Computed properties of La2CuAu3Pb4 (P-4m2)

This crystal was derived from La2CuAu3Sn4 (P-4m2) by replacing Sn by Pb.

We optimised the atoms and lattice with plane-wave r2SCAN in VASP, keeping the symmetry. For comparison we relaxed it with PBEsol (Quantum ESPRESSO) and the machine-learned potential PET-MAD-S 1.6.

Computing times, on virtual CPUs of a shared AMD EPYC server
Method | k-points | One run
r2SCAN (VASP) | 7×7×3 | not given
r2SCAN (GPAW) | 7×7×3 | 20 min on 8 CPUs
PBEsol (Quantum ESPRESSO) | 7×7×3 | not given
SCAN+rVV10 (VASP) | 7×7×3 | not given
PET-MAD-S 1.6 | n/a | under 1 s on 1 CPU
One run is the wall time to compute the 10-atom cell from scratch, at fixed geometry with those k-points, plus any analysis of its bands, orbitals and charges, which differs between methods.

A machine-learned potential finds that this structure, once disturbed, distorts and gains at least 34 meV per atom. The density of states is a broadened average over interpolated bands, and can be 20% or more from the value at the Fermi level itself.

The crystal is tetragonal (P-4m2). Its primitive cell in POSCAR format:
La2CuAu3Pb4
1.0
0 -3.3256 3.3256
0 3.3256 3.3256
-11.6655 0 0
Cu Pb La Au
1 4 2 3
Direct
0 0 0
0.5 0.5 0.5
0 0 0.5
0 0.5 0.8774
0.5 0 0.1226
0 0.5 0.2225
0.5 0 0.7775
0.5 0.5 0
0 0.5 0.6457
0.5 0 0.3543

Method | Formation energy (eV/atom) | Volume per atom (Å³) | Density of states at E_F (states/eV per atom)
r2SCAN | −0.438 | 25.80 | 0.35
PBEsol | −0.352 | 25.00 | 0.36
PET-MAD-S 1.6 | −0.382 | 25.59 | n/a

It has no band gap in r2SCAN. With 9×9×4 k-points in place of 7×7×3, r2SCAN gives a density of states at E_F of 0.41 states/eV per atom.

At 0 K, PET-MAD-S 1.6 finds it unstable, with imaginary vibration at the zone centre (down to 48i cm⁻¹).